Computed properties of Na3Ba3SbBi2 (P-62m)

The starting structure is a calculated one from the Open Quantum Materials Database.

The geometry is from PBEsol (GPAW, 550 eV cutoff) under symmetry constraints. Values from the hybrid HSE06 (VASP) and the machine-learned potential MACE-MPA-0 follow a separate relaxation.

Computing times, on virtual CPUs of a shared Intel Xeon server
Method | k-points | One run
PBEsol (GPAW) | 4×4×5 | 2 min on 2 CPUs
r2SCAN (GPAW) | 4×4×5 | 6.3 min on 8 CPUs
DD-RSH-CAM (VASP) | 2×2×3 | not given
HSE06 (VASP) | 2×2×3 | not given
MACE-MPA-0 | n/a | under 1 s on 1 CPU
One run is the wall time to compute the 9-atom cell from scratch, at fixed geometry with those k-points, plus any analysis of its bands, orbitals and charges, which differs between methods. One run of DD-RSH-CAM (VASP) leaves out the run for its permittivity. Semilocal runs correct the energies, forces and stresses of HSE06 (VASP) for a coarse k-mesh, and a single run's time leaves them out.

Spin-orbit coupling is left out of the properties listed below, though the crystal holds Bi and Sb. The HSE06 k-mesh is coarse, which can put its gap about 0.05 eV off.

The crystal is hexagonal (P-62m). Its primitive cell in JSON:
{"lattice_angstrom": [[8.5255, 0.0, 0.0], [-4.2627, 7.3833, 0.0], [0.0, 0.0, 5.074]], "species": ["Na", "Na", "Na", "Sb", "Ba", "Ba", "Ba", "Bi", "Bi"], "fractional": [[0.238, 0.0, 0.0], [0.762, 0.762, 0.0], [0.0, 0.238, 0.0], [0.0, 0.0, 0.5], [0.5861, 0.0, 0.5], [0.4139, 0.4139, 0.5], [0.0, 0.5861, 0.5], [0.3333, 0.6667, 0.0], [0.6667, 0.3333, 0.0]]}

Property | PBEsol | HSE06 | MACE-MPA-0
Band gap (eV) | 0.60 | 1.14 | n/a
Formation energy (eV/atom) | −0.815 | −0.945 | −0.790
Volume per atom (Å³) | 35.49 | 36.54 | 37.22
Bulk modulus (GPa) | 27 | n/a | 23
Harmonic-mean electron mass (m_e) | 0.126 | 0.123 | n/a
Harmonic-mean hole mass (m_e) | 0.16 | 0.22 | n/a

In PBEsol the gap is direct; the valence edge is mainly Bi p; the conduction edge is mainly Na s, Sb s and Bi s.

At 0 K, PBEsol finds no imaginary vibration at the zone centre.